Relaxed structures: PbF4

Biaxial strain was applied to PbF4 in the (001) plane. Positive strain is tensile. The atoms and the rest of the lattice relaxed, so that the only stress is the imposed one.

PbF4 (I4/mmm), relaxed in rev-vdW-DF2 (Quantum ESPRESSO) (doubtful):
{"group": "I4/mmm", "cell": {"a": 4.334, "c": 8.001}, "sites": [["F", "4c", 0, 0.5, 0], ["F", "4e", 0, 0, 0.2489], ["Pb", "2a", 0, 0, 0]]}

PbF4 (I4/mmm), relaxed in LDA (CP2K):
{"group": "I4/mmm", "cell": {"a": 4.199, "c": 7.486}, "sites": [["F", "4c", 0, 0.5, 0], ["F", "4e", 0, 0, 0.2601], ["Pb", "2a", 0, 0, 0]]}

PbF4 (I4/mmm), +0.5% biaxial strain in the (001) plane, relaxed in rev-vdW-DF2 (Quantum ESPRESSO) (doubtful):
{"group": "I4/mmm", "cell": {"a": 4.355, "c": 7.996}, "sites": [["F", "4c", 0, 0.5, 0], ["F", "4e", 0, 0, 0.2489], ["Pb", "2a", 0, 0, 0]]}

PbF4 (I4/mmm), +0.5% biaxial strain in the (001) plane, relaxed in LDA (CP2K):
{"group": "I4/mmm", "cell": {"a": 4.22, "c": 7.474}, "sites": [["F", "4c", 0, 0.5, 0], ["F", "4e", 0, 0, 0.2604], ["Pb", "2a", 0, 0, 0]]}

PbF4 (I4/mmm), +1% biaxial strain in the (001) plane, relaxed in rev-vdW-DF2 (Quantum ESPRESSO) (doubtful):
{"group": "I4/mmm", "cell": {"a": 4.377, "c": 7.99}, "sites": [["F", "4c", 0, 0.5, 0], ["F", "4e", 0, 0, 0.2489], ["Pb", "2a", 0, 0, 0]]}

PbF4 (I4/mmm), +1% biaxial strain in the (001) plane, relaxed in LDA (CP2K):
{"group": "I4/mmm", "cell": {"a": 4.241, "c": 7.46}, "sites": [["F", "4c", 0, 0.5, 0], ["F", "4e", 0, 0, 0.2608], ["Pb", "2a", 0, 0, 0]]}

PbF4 (I4/mmm), +1.5% biaxial strain in the (001) plane, relaxed in rev-vdW-DF2 (Quantum ESPRESSO) (doubtful):
{"group": "I4/mmm", "cell": {"a": 4.399, "c": 7.984}, "sites": [["F", "4c", 0, 0.5, 0], ["F", "4e", 0, 0, 0.249], ["Pb", "2a", 0, 0, 0]]}

PbF4 (I4/mmm), +1.5% biaxial strain in the (001) plane, relaxed in LDA (CP2K):
{"group": "I4/mmm", "cell": {"a": 4.262, "c": 7.446}, "sites": [["F", "4c", 0, 0.5, 0], ["F", "4e", 0, 0, 0.2612], ["Pb", "2a", 0, 0, 0]]}

PbF4 (I4/mmm), +1.5% biaxial strain in the (001) plane, other dimensions held, relaxed in rev-vdW-DF2 (Quantum ESPRESSO) (doubtful):
{"group": "I4/mmm", "cell": {"a": 4.399, "c": 7.998}, "sites": [["F", "4c", 0, 0.5, 0], ["F", "4e", 0, 0, 0.2486], ["Pb", "2a", 0, 0, 0]]}

PbF4 (I4/mmm), +1.5% biaxial strain in the (001) plane, other dimensions held, relaxed in LDA (CP2K):
{"group": "I4/mmm", "cell": {"a": 4.262, "c": 7.486}, "sites": [["F", "4c", 0, 0.5, 0], ["F", "4e", 0, 0, 0.2598], ["Pb", "2a", 0, 0, 0]]}
